Relaxed structures: Nb3WMo6

Films of Nb3WMo6 with (010) faces were cut to different thicknesses. Each has the bulk's composition, and bare surfaces. Indices refer to the conventional cell of the ordered crystal (P21/m). The in-plane lattice was held at the bulk's, and all atoms relaxed.

The (010) surface of Nb3WMo6 (P21/m), 4.5 Å film, relaxed in r2SCAN:
20
Lattice="9.5805 0.0031 0 -2.152 7.5348 0 0 0 15.2367" pbc="T T F"
Nb 1.605 1.146 6.547
Nb 7.933 5.67 6.509
Nb 3.702 7.153 6.533
Mo 8.512 0.426 6.617
Mo 4.248 1.92 6.584
Mo -0.003 3.397 6.618
W 2.663 4.149 6.627
Mo 5.282 4.845 6.594
Mo 1.075 6.378 6.595
Mo 6.924 2.625 6.675
Mo 6.354 1.16 8.642
Mo 2.147 2.693 8.643
W 4.766 3.389 8.609
Mo 7.432 4.141 8.619
Mo 0.505 4.913 8.561
Mo -1.084 7.112 8.62
Nb 3.726 0.385 8.704
Nb -0.505 1.867 8.728
Mo 3.181 5.618 8.653
Nb 5.824 6.392 8.69

The (010) surface of Nb3WMo6 (P21/m), 4.5 Å film, relaxed in PBEsol:
20
Lattice="9.5214 0 0 -2.1412 7.4822 0 0 0 15.2367" pbc="T T F"
Nb 7.889 5.623 6.522
Nb 3.68 7.103 6.543
Mo 8.458 0.412 6.627
Nb 1.589 1.135 6.553
Mo 4.222 1.902 6.597
Mo -0.006 3.369 6.628
W 2.644 4.118 6.626
Mo 5.25 4.815 6.604
Mo 1.063 6.337 6.604
Mo 6.875 2.603 6.676
Mo 6.318 1.145 8.632
Mo 2.13 2.667 8.633
W 4.736 3.364 8.611
Mo 7.386 4.113 8.609
Mo 0.505 4.88 8.561
Mo 3.158 5.58 8.639
Mo -1.078 7.07 8.61
Nb 3.7 0.379 8.694
Nb -0.509 1.859 8.715
Nb 5.791 6.347 8.684

The (010) surface of Nb3WMo6 (P21/m), 6.7 Å film, relaxed in r2SCAN:
30
Lattice="9.5805 0.0031 0 -2.152 7.5348 0 0 0 17.4734" pbc="T T F"
Mo 8.508 0.42 6.548
Nb 1.608 1.155 6.471
Nb -1.611 5.661 6.484
Nb 3.711 7.132 6.481
Mo 4.26 1.935 6.557
Mo 6.898 2.645 6.631
Mo -0.003 3.426 6.558
W 2.638 4.138 6.623
Mo 5.282 4.828 6.557
Mo 1.057 6.352 6.557
Nb 3.723 0.384 8.737
Mo 6.369 1.143 8.737
Nb -0.529 1.887 8.737
Mo 2.124 2.674 8.737
W 4.768 3.389 8.737
Mo 7.439 4.13 8.737
Mo 0.513 4.911 8.737
Mo 3.182 5.637 8.737
Nb 5.843 6.389 8.737
Mo -1.076 7.14 8.737
Mo 6.898 2.645 10.842
Mo 8.508 0.42 10.926
Mo 4.26 1.935 10.917
Mo -0.003 3.426 10.915
W 2.638 4.138 10.85
Mo 5.282 4.828 10.917
Mo 1.057 6.352 10.917
Nb 1.608 1.155 11.002
Nb -1.611 5.661 10.989
Nb 3.711 7.132 10.993

The (010) surface of Nb3WMo6 (P21/m), 6.7 Å film, relaxed in PBEsol:
30
Lattice="9.5214 0 0 -2.1412 7.4822 0 0 0 17.4734" pbc="T T F"
Nb 1.595 1.143 6.491
Nb -1.601 5.617 6.505
Nb 3.686 7.086 6.493
Mo 8.454 0.411 6.568
Mo 4.237 1.917 6.575
Mo 6.855 2.625 6.642
Mo -0.005 3.395 6.581
W 2.622 4.109 6.632
Mo 5.246 4.799 6.574
Mo 1.048 6.312 6.578
Nb 3.701 0.378 8.737
Mo 6.331 1.129 8.737
Nb -0.527 1.875 8.737
Mo 2.109 2.645 8.737
W 4.739 3.364 8.737
Mo 7.393 4.105 8.737
Mo 0.51 4.876 8.737
Mo 3.162 5.601 8.737
Nb 5.803 6.346 8.737
Mo -1.073 7.091 8.737
Mo 6.855 2.625 10.831
W 2.622 4.109 10.841
Mo 8.454 0.411 10.905
Mo 4.237 1.917 10.899
Mo -0.005 3.395 10.892
Mo 5.246 4.799 10.899
Mo 1.048 6.312 10.896
Nb 1.595 1.143 10.982
Nb -1.601 5.617 10.968
Nb 3.686 7.086 10.98

The (010) surface of Nb3WMo6 (P21/m), 8.9 Å film, relaxed in r2SCAN:
40
Lattice="9.5805 0.0031 0 -2.152 7.5348 0 0 0 19.7101" pbc="T T F"
Mo 8.495 0.415 6.538
Nb 1.603 1.154 6.492
Mo 4.262 1.935 6.545
Mo 5.275 4.837 6.548
Nb -1.609 5.649 6.503
Mo 1.07 6.356 6.541
Nb 3.708 7.14 6.484
Mo 6.894 2.638 6.63
Mo 0.002 3.421 6.558
W 2.647 4.144 6.625
Nb 3.728 0.381 8.708
Mo 6.367 1.156 8.728
Nb -0.538 1.888 8.73
Mo 2.13 2.672 8.731
W 4.774 3.392 8.73
Mo 7.435 4.131 8.725
Mo 0.523 4.9 8.717
Mo 3.174 5.627 8.732
Nb 5.833 6.4 8.711
Mo -1.07 7.142 8.711
Mo 8.499 0.396 10.999
Nb 1.596 1.138 10.999
Mo 4.255 1.911 10.978
Mo 6.906 2.638 10.993
Mo -0.006 3.407 10.985
W 2.655 4.146 10.98
Mo 5.298 4.866 10.979
Nb 7.966 5.65 10.98
Mo 1.062 6.382 10.982
Nb 3.7 7.157 11.002
W 4.781 3.394 13.085
Mo 0.535 4.9 13.08
Nb 3.72 0.398 13.226
Mo 6.358 1.182 13.169
Nb 9.037 1.888 13.207
Mo 2.153 2.701 13.162
Mo 7.427 4.117 13.152
Mo 3.166 5.603 13.165
Nb 5.825 6.384 13.218
Mo -1.067 7.123 13.172

The (010) surface of Nb3WMo6 (P21/m), 8.9 Å film, relaxed in PBEsol:
40
Lattice="9.5214 0 0 -2.1412 7.4822 0 0 0 19.7101" pbc="T T F"
Nb 1.595 1.147 6.513
Nb -1.601 5.607 6.526
Nb 3.684 7.091 6.502
Mo 8.446 0.41 6.571
Mo 4.238 1.915 6.574
Mo 6.852 2.616 6.649
Mo -0.003 3.393 6.583
W 2.627 4.115 6.642
Mo 5.243 4.805 6.577
Mo 1.058 6.313 6.572
Nb 3.704 0.375 8.718
Mo 6.329 1.141 8.738
Nb -0.534 1.875 8.741
Mo 2.113 2.645 8.74
W 4.745 3.365 8.741
Mo 7.39 4.103 8.734
Mo 0.517 4.865 8.729
Mo 3.153 5.592 8.74
Nb 5.794 6.354 8.721
Mo -1.067 7.093 8.721
Mo 8.448 0.389 10.989
Nb 1.587 1.128 10.989
Mo 4.227 1.89 10.97
Mo 6.864 2.617 10.982
Mo -0.009 3.38 10.976
W 2.635 4.117 10.97
Mo 5.267 4.837 10.97
Nb 7.915 5.607 10.969
Mo 1.052 6.341 10.972
Nb 3.676 7.107 10.992
Mo 6.323 1.169 13.138
Mo 2.137 2.677 13.133
W 4.754 3.368 13.068
Mo 7.383 4.09 13.127
Mo 0.528 4.866 13.061
Mo 3.143 5.567 13.136
Mo -1.066 7.072 13.139
Nb 3.697 0.392 13.208
Nb 8.982 1.875 13.184
Nb 5.786 6.336 13.197
